Relaxed structures: Ge2Ga2O5

In Ge2Ga2O5, every Ga atom was replaced by Al or In. Each began in the structure of Ge2Ga2O5, and the atoms and the lattice relaxed within its symmetry.

Ge2Al2O5 (P-3m1), held on the lattice of Ge2Ga2O5, relaxed in rev-vdW-DF2 (VASP):
{"group": "P-3m1", "cell": {"a": 3.104, "c": 12.826}, "sites": [["Al", "2c", 0, 0, 0.3386], ["Ge", "2d", "1/3", "2/3", 0.8836], ["O", "1a", 0, 0, 0], ["O", "2d", "1/3", "2/3", 0.2369], ["O", "2d", "1/3", "2/3", 0.6147]]}
